Crystal record: GdPtGa (Pnma)

The starting structure is that of TmPtGa (Pnma), with Tm replaced by Gd.

VASP relaxed the atoms and the lattice in PBE+U, with PBE PAW potentials (Ga_d, Gd, Pt), a 520 eV cutoff, Gaussian smearing of 0.1 eV, U = 6 eV on Gd f and 4×6×4 k-points along the computed cell's own vectors. The spins are collinear and spin–orbit coupling is left out, so no moment has an orbital part. An atom's moment is the part within a sphere round it, so the atoms' moments needn't add up to the cell's. In a test, a search of spin orders like the one below ended with antiparallel spins for three in four known antiferromagnets, and with parallel ones for seven in eight ferromagnets.

Computing times, on virtual CPUs of a shared server
Method | k-points | Work | Runs | Total CPU time
PBE+U (VASP) | 4×6×4 | 1 cell of 12 atoms, relaxed | 6 | 37 h
A total includes any relaxation, mostly from another method's geometry, and further runs for band edges, spin states, other properties or references, whose cells and meshes can differ.

The PBE+U formation energy is against the pure elements, each relaxed by the same method, and has no fitted corrections. In a test on known compounds, such values lay typically 0.05 eV per atom from measured enthalpies, and over 0.18 in one case of ten. It doesn't show whether the crystal is stable against other compounds.

Net spin moment of the 12-atom cell: PBE+U gives 28.99 μB
Formation energy: PBE+U gives −1.044 eV/atom
Volume: PBE+U gives 20.28 Å³ per atom

In PBE+U the state given has parallel spins, and no gap or one of under 0.1 eV. Its spins started with sizes of 7 μB on Gd. The crystal was first relaxed from a start with parallel spins, and two other patterns of signs were then tried at that geometry. The first state is the one given. The nearest other had antiparallel spins that cancel, and lay within 1 meV per atom of Gd of it, above or below. So small a difference leaves the true order open. The relaxation kept the symmetry of the atoms and their starting spins. Any distortions of under 0.02 Å were then averaged out.

The crystal is orthorhombic (Pnma). Its 12-atom cell in POSCAR format:
GdPtGa
1.0
7.0236 0 0
0 4.4606 0
0 0 7.7673
Ga Gd Pt
4 4 4
Direct
0.3308 0.25 0.5755
0.8308 0.25 0.9245
0.6692 0.75 0.4245
0.1692 0.75 0.0755
0.9837 0.25 0.303
0.4837 0.25 0.197
0.0163 0.75 0.697
0.5163 0.75 0.803
0.222 0.25 0.9016
0.722 0.25 0.5984
0.778 0.75 0.0984
0.278 0.75 0.4016

Spin moments in μB, in the same order of atoms:
PBE+U: 0.00 0.00 0.00 0.00 6.92 6.92 6.92 6.92 −0.02 −0.02 −0.02 −0.02